Monoclinic HgPb2ZnTe4 from first principles

HgPb2ZnTe4 was built from CdSn2ZnTe4 (C2/m; itself made from CdSnTe2 by substitution) by replacing Cd by Hg, then replacing Sn by Pb.

How was it computed?
r2SCAN: meta-GGA DFT (our DFT code), gave the structure
HSE06: hybrid DFT (VASP), at the r2SCAN geometry
PBEsol: plane-wave DFT (our DFT code), relaxed for itself

Computing times, on virtual CPUs of a shared AMD EPYC server
Method | k-points | One run
r2SCAN (our DFT code) | 10×10×6 | 3.6 min on 4 CPUs
PBEsol (our DFT code) | 10×10×6 | 74 s on 2 CPUs
r2SCAN+rVV10 (our DFT code) | 10×10×6 | 6.9 min on 8 CPUs
HSE06 (our DFT code) | 8×8×5 | 3.4 min on 12 CPUs
HSE06 (VASP) | 8×8×6 | not given
One run is the wall time to compute the 8-atom cell from scratch, at fixed geometry with those k-points, plus any analysis of its bands, orbitals and charges, which differs between methods. HSE06 (VASP) takes its exact exchange from every second k-point along each axis.

A machine-learned potential finds that this structure, once disturbed, distorts and gains at least 89 meV per atom. HSE06 tends to make a metal's bands too wide and its moments too large, so a GGA is often nearer to measurement. The density of states is a broadened average over interpolated bands, and can be 20% or more from the value at the Fermi level itself.

What does the calculation predict?
Property | Method and value
Formation energy (eV/atom) | r2SCAN gives −0.285, PBEsol gives −0.206
Volume per atom (Å³) | r2SCAN gives 30.35, PBEsol gives 28.79
Bulk modulus (GPa) | PBEsol gives 51
Density of states at E_F (states/eV per atom) | r2SCAN gives 0.18, HSE06 gives 0.08, PBEsol gives 0.32
Shear modulus (GPa) | PBEsol gives 14
Debye temperature from elasticity (K) | PBEsol gives 142

It has no band gap in r2SCAN. It has none in HSE06 either.

What is known of its stability?
At 0 K, r2SCAN finds it unstable, with imaginary vibration at the zone centre (down to 43i cm⁻¹), though PBEsol finds no imaginary vibration at the zone centre.

Where are the atoms?
The crystal is monoclinic (C2/m). Its primitive cell in POSCAR format:
HgPb2ZnTe4
1.0
7.3404 -2.2088 0.068
7.3404 2.2088 0.068
-1.344 0 7.4763
Zn Hg Pb Te
1 1 2 4
Direct
0.5 0.5 0.5
0 0 0
0.254 0.254 0.749
0.746 0.746 0.251
0.8824 0.8824 0.6088
0.604 0.604 0.8423
0.396 0.396 0.1577
0.1176 0.1176 0.3912